Relaxed structures: Mn2CoCuSb2

Biaxial strain was applied to Mn2CoCuSb2 in the (100) plane. Positive strain is tensile. Indices refer to the conventional cell of the ordered crystal (P-4m2). On the cubic axes of the simpler crystal in which Co and Cu aren't told apart, (100) is of the type {110}. The atoms and the rest of the lattice relaxed, so that the only stress is the imposed one.

Mn2CoCuSb2 (P-4m2), -1.5% biaxial strain in the (100) plane, spin-polarized, relaxed in PBEsol (VASP):
{"group": "Pmm2", "cell": {"a": 4.059, "b": 4.175, "c": 5.836}, "sites": [["Co", "1d", 0.5, 0.5, 0.9987], ["Cu", "1a", 0, 0, 0.4999], ["Mn", "1b", 0, 0.5, 0.756], ["Mn", "1c", 0.5, 0, 0.2391], ["Sb", "1b", 0, 0.5, 0.243], ["Sb", "1c", 0.5, 0, 0.7634]]}

Mn2CoCuSb2 (P-4m2), +1.5% biaxial strain in the (100) plane, spin-polarized, relaxed in PBEsol (VASP):
{"group": "Pmm2", "cell": {"a": 4.066, "b": 4.182, "c": 6.014}, "sites": [["Co", "1d", 0.5, 0.5, 0.9989], ["Cu", "1a", 0, 0, 0.4998], ["Mn", "1b", 0, 0.5, 0.7591], ["Mn", "1c", 0.5, 0, 0.2357], ["Sb", "1b", 0, 0.5, 0.2421], ["Sb", "1c", 0.5, 0, 0.7644]]}

Mn2CoCuSb2 (P-4m2), +3% biaxial strain in the (100) plane, spin-polarized, relaxed in PBEsol (VASP):
{"group": "Pmm2", "cell": {"a": 4.011, "b": 4.244, "c": 6.103}, "sites": [["Co", "1d", 0.5, 0.5, 0.9979], ["Cu", "1a", 0, 0, 0.4997], ["Mn", "1b", 0, 0.5, 0.7581], ["Mn", "1c", 0.5, 0, 0.2314], ["Sb", "1b", 0, 0.5, 0.2447], ["Sb", "1c", 0.5, 0, 0.7681]]}

Mn2CoCuSb2 (P-4m2), +3% biaxial strain in the (100) plane, other dimensions held, spin-polarized, relaxed in PBEsol (VASP):
{"group": "Pmm2", "cell": {"a": 4.12, "b": 4.244, "c": 6.103}, "sites": [["Co", "1d", 0.5, 0.5, 0.9988], ["Cu", "1a", 0, 0, 0.4999], ["Mn", "1b", 0, 0.5, 0.7615], ["Mn", "1c", 0.5, 0, 0.2336], ["Sb", "1b", 0, 0.5, 0.2408], ["Sb", "1c", 0.5, 0, 0.7654]]}
